Magnetic moments of Ag5Cr2Ni5O12 (C2)

The starting structure is that of Li5Fe2Ni5O12 (C2), with Fe replaced by Cr, and Li replaced by Ag.

Method
VASP relaxed the atoms and the lattice in PBE+U, with PBE PAW potentials (O, Cr_pv, Ni_pv, Ag), a 520 eV cutoff, Gaussian smearing of 0.05 eV, U = 3.7 eV on Cr d, U = 6.2 eV on Ni d and 5×5×2 k-points along the computed cell's own vectors. r2SCAN was run once at that geometry, with no U, from the same starting spins. Its potential for Cr has the 3p shell in the core. The spins are collinear and spin–orbit coupling is left out, so no moment has an orbital part. An atom's moment is the part within a sphere round it, so the atoms' moments needn't add up to the cell's. In a test, such moments on V to Ni lay typically 0.2 to 0.4 μB from measured ordered moments. In a test, a search of spin orders like the one below ended with antiparallel spins for three in four known antiferromagnets, and with parallel ones for seven in eight ferromagnets.

Computing times, on virtual CPUs of a shared server
Method | k-points | Work | Runs | Total CPU time
PBE+U (VASP) | 5×5×2 | 1 cell of 24 atoms, relaxed | 14 | 22 h
r2SCAN (VASP) | 5×5×2 | 1 cell of 24 atoms, fixed geometry | 1 | 1.8 h
A total includes any relaxation, mostly from another method's geometry, and further runs for band edges, spin states, other properties or references, whose cells and meshes can differ.

In a metal, r2SCAN tends to overstate moments. The PBE+U formation energy is against the pure elements, each relaxed by the same method but with no U on Cr or Ni. It includes the fitted corrections of Wang et al. (2021) that the Materials Project uses: −0.687 eV for each O, −1.999 eV for each Cr and −2.541 eV for each Ni. In a test on known compounds, such values lay typically 0.05 eV per atom from measured enthalpies, and over 0.18 in one case of ten. It doesn't show whether the crystal is stable against other compounds.

Results
Net spin moment of the 24-atom cell: PBE+U gives 6.97 μB, r2SCAN gives 6.73 μB
Formation energy: PBE+U gives −1.012 eV/atom
Volume: PBE+U gives 11.17 Å³ per atom

In PBE+U the state given has antiparallel spins that don't cancel, and no gap or one of under 0.1 eV. Its spins started with sizes of 4 μB on Cr and 3 μB on Ni. The crystal was first relaxed from a start with parallel spins, and two other patterns of signs were then tried at that geometry. The lower lay 3 meV per atom of Cr or Ni below the first state, so it was relaxed in its turn and is the one given. The first had parallel spins, with a net moment of 14.97 μB for this cell. So small a difference leaves the true order open. The relaxation kept the symmetry of the atoms and their starting spins. Any distortions of under 0.02 Å were then averaged out.

Structure
The crystal is monoclinic (C2). Its 24-atom cell in POSCAR format:
Ag5Cr2Ni5O12
1.0
2.6364 -4.864 -0.0503
2.6364 4.864 -0.0503
-2.0369 0 10.4928
O Cr Ni Ag
12 2 5 5
Direct
0.955 0.763 0.1192
0.237 0.045 0.8808
0.1637 0.6128 0.6084
0.3872 0.8363 0.3916
0.2638 0.5118 0.1083
0.4882 0.7362 0.8917
0.502 0.2335 0.6089
0.7665 0.498 0.3911
0.5799 0.1651 0.1139
0.8349 0.4201 0.8861
0.8096 0.9335 0.5954
0.0665 0.1904 0.4046
0.2264 0.7736 0
0.776 0.224 0.5
0.1088 0.8912 0.5
0.0057 0.5238 0.2472
0.4762 0.9943 0.7528
0.4319 0.5681 0.5
0.563 0.437 0
0.1456 0.3209 0.7526
0.3304 0.1913 0.2555
0.6791 0.8544 0.2474
0.8087 0.6696 0.7445
0.8937 0.1063 0

Spin moments in μB, in the same order of atoms:
PBE+U: −0.08 −0.08 0.00 0.00 0.00 0.00 −0.08 −0.08 −0.09 −0.09 −0.02 −0.02 2.97 2.94 1.74 −1.77 −1.77 1.75 1.75 0.00 −0.16 0.00 −0.16 0.03
r2SCAN: −0.10 −0.10 0.03 0.03 0.00 0.00 −0.07 −0.07 −0.05 −0.05 0.00 0.00 2.87 2.84 1.51 −1.62 −1.62 1.58 1.57 −0.01 −0.15 −0.01 −0.15 0.07